Relaxed structures: EuAl4

Films of EuAl4 with (100) faces were cut to different thicknesses. Each has the bulk's composition, and bare surfaces. The in-plane lattice was held at the bulk's, and all atoms relaxed.

The (100) surface of EuAl4 (I4/mmm), 4.3 Å film, spin-polarized, relaxed in PBE (VASP):
10
Lattice="11.2174 0 0 0 4.3338 0 0 0 15.167" pbc="T T F"
Al 1.341 2.167 6.327
Al 9.877 2.167 6.327
Al 2.927 0 6.544
Al 8.291 0 6.544
Eu 5.609 2.167 6.662
Eu 0 0 8.505
Al 2.682 2.167 8.623
Al 8.535 2.167 8.623
Al 4.268 0 8.84
Al 6.95 0 8.84
